Relaxed structures: La5Ag4

Films of La5Ag4 with (010) faces were cut to different thicknesses. Each has the bulk's composition, and bare surfaces. The in-plane lattice was held at the bulk's, and all atoms relaxed.

La5Ag4 (C2/m), relaxed in PBEsol:
{"group": "C2/m", "cell": {"a": 11.857, "b": 3.999, "c": 11.461, "beta": 109.79}, "sites": [["Ag", "4i", 0.0414, 0.5, 0.8224], ["Ag", "4i", 0.1102, 0.5, 0.6068], ["La", "2a", 0, 0, 0], ["La", "4i", 0.1088, 0, 0.3886], ["La", "4i", 0.2461, 0, 0.8329]]}

The (010) surface of La5Ag4 (C2/m), 4.0 Å film, relaxed in r2SCAN:
18
Lattice="11.6926 0.0873 0 -4.0136 11.2958 0 0 0 14.9986" pbc="T T F"
La -2.007 5.648 6.084
La 0.637 2.606 6.48
La 5.987 4.087 6.485
La 1.692 7.296 6.485
La 7.042 8.777 6.48
Ag 9.553 0.61 6.843
Ag -1.874 10.773 6.843
Ag 2.985 4.507 7.396
Ag 4.694 6.876 7.396
Ag 6.701 1.228 7.603
Ag 0.978 10.155 7.603
Ag 0.133 5.126 8.155
Ag 7.546 6.258 8.155
La 3.698 1.648 8.514
La 9.049 3.129 8.519
La -1.37 8.254 8.519
La 3.981 9.735 8.514
La 0 0 8.915

The (010) surface of La5Ag4 (C2/m), 4.0 Å film, relaxed in PBEsol:
18
Lattice="11.4611 0.0015 0 -4.0159 11.1572 0 0 0 14.9986" pbc="T T F"
La -2.008 5.579 6.116
La 0.574 2.599 6.485
La 6.871 8.56 6.485
La 5.867 4.01 6.552
La 1.578 7.149 6.552
Ag 9.387 0.545 6.785
Ag -1.942 10.613 6.785
Ag 6.566 1.154 7.529
Ag 2.887 4.426 7.47
Ag 4.558 6.733 7.47
Ag 0.879 10.005 7.529
Ag 0.066 5.035 8.214
Ag 7.379 6.124 8.214
La 3.586 1.57 8.446
La 3.859 9.588 8.446
La 8.879 2.981 8.513
La -1.434 8.177 8.513
La 0 0 8.883

The (010) surface of La5Ag4 (C2/m), 6.0 Å film, relaxed in r2SCAN:
27
Lattice="11.6926 0.0873 0 -4.0136 11.2958 0 0 0 16.9972" pbc="T T F"
Ag 9.465 0.53 6.352
Ag -1.786 10.853 6.352
La -2.007 5.648 6.487
Ag 6.685 1.244 6.552
Ag 0.994 10.139 6.552
La 0.856 2.807 6.662
La 5.584 4.451 6.696
La 2.095 6.932 6.696
La 6.823 8.576 6.662
La 0 0 8.499
La 4.102 1.262 8.499
La 8.762 2.754 8.499
Ag 2.992 4.398 8.499
Ag 0.182 5.269 8.499
Ag 7.497 6.114 8.499
Ag 4.687 6.985 8.499
La -1.083 8.629 8.499
La 3.577 10.121 8.499
La 0.856 2.807 10.335
La 5.584 4.451 10.301
La 2.095 6.932 10.301
La 6.823 8.576 10.335
Ag 6.685 1.244 10.445
Ag 0.994 10.139 10.445
La -2.007 5.648 10.51
Ag 9.465 0.53 10.645
Ag -1.786 10.853 10.645

The (010) surface of La5Ag4 (C2/m), 6.0 Å film, relaxed in PBEsol:
27
Lattice="11.4611 0.0015 0 -4.0159 11.1572 0 0 0 16.9972" pbc="T T F"
Ag 9.29 0.485 6.384
Ag -1.845 10.674 6.384
La -2.008 5.579 6.521
Ag 6.54 1.204 6.635
Ag 0.905 9.954 6.635
La 0.808 2.738 6.66
La 5.45 4.337 6.706
La 1.995 6.822 6.706
La 6.637 8.42 6.66
La 0 0 8.499
La 3.968 1.192 8.499
La 8.612 2.685 8.499
Ag 2.902 4.322 8.499
Ag 0.143 5.137 8.499
Ag 7.302 6.022 8.499
Ag 4.543 6.837 8.499
La -1.167 8.473 8.499
La 3.477 9.967 8.499
La 0.808 2.738 10.338
La 5.45 4.337 10.291
La 1.995 6.822 10.291
La 6.637 8.42 10.338
Ag 6.54 1.204 10.362
Ag 0.905 9.954 10.362
La -2.008 5.579 10.476
Ag 9.29 0.485 10.614
Ag -1.845 10.674 10.614

The (010) surface of La5Ag4 (C2/m), 8.0 Å film, relaxed in r2SCAN:
36
Lattice="11.6926 0.0873 0 -4.0136 11.2958 0 0 0 18.9959" pbc="T T F"
La -2.007 5.648 6.252
Ag 9.584 0.584 6.499
Ag -1.905 10.799 6.499
Ag 6.745 1.186 6.642
La 0.839 2.623 6.62
La 5.6 4.303 6.644
La 2.079 7.08 6.644
La 6.84 8.761 6.62
Ag 0.934 10.197 6.642
Ag 0.242 5.202 8.157
Ag 7.437 6.181 8.157
Ag 3.011 4.429 8.296
Ag 4.668 6.954 8.296
La 8.828 2.79 8.546
La -1.149 8.593 8.546
La 4.082 1.246 8.616
La 3.597 10.137 8.616
La 0 0 8.844
La -2.007 5.648 10.152
La 0.858 2.945 10.449
La 5.604 4.489 10.38
La 2.075 6.894 10.38
La 6.821 8.438 10.449
Ag 6.675 1.306 10.7
Ag 1.004 10.077 10.7
Ag 9.444 0.533 10.839
Ag -1.765 10.85 10.839
La 4.086 1.432 12.352
La 8.847 3.113 12.376
Ag 2.941 4.549 12.354
Ag 4.738 6.834 12.354
La -1.168 8.27 12.376
La 3.593 9.951 12.352
Ag 0.102 5.151 12.497
Ag 7.577 6.232 12.497
La 0 0 12.744

The (010) surface of La5Ag4 (C2/m), 8.0 Å film, relaxed in PBEsol:
36
Lattice="11.4611 0.0015 0 -4.0159 11.1572 0 0 0 18.9959" pbc="T T F"
La -2.008 5.579 6.31
Ag 9.387 0.5 6.539
Ag -1.942 10.658 6.539
Ag 6.593 1.141 6.726
La 0.794 2.572 6.657
La 5.455 4.189 6.693
La 1.99 6.969 6.693
La 6.651 8.587 6.657
Ag 0.852 10.018 6.726
Ag 0.19 5.094 8.198
Ag 7.255 6.065 8.198
Ag 2.917 4.348 8.355
Ag 4.528 6.811 8.355
La 3.955 1.196 8.623
La 8.66 2.708 8.556
La -1.215 8.45 8.556
La 3.49 9.963 8.623
La 0 0 8.842
La -2.008 5.579 10.154
La 0.793 2.872 10.44
La 5.498 4.384 10.372
La 1.947 6.775 10.372
La 6.652 8.287 10.44
Ag 6.536 1.232 10.641
Ag 0.909 9.926 10.641
Ag 9.263 0.487 10.797
Ag -1.818 10.672 10.797
La 3.998 1.391 12.303
La 8.659 3.008 12.339
Ag 2.86 4.44 12.27
Ag 4.585 6.719 12.27
La -1.214 8.15 12.339
La 3.447 9.768 12.303
Ag 0.066 5.08 12.457
Ag 7.379 6.079 12.457
La 0 0 12.686
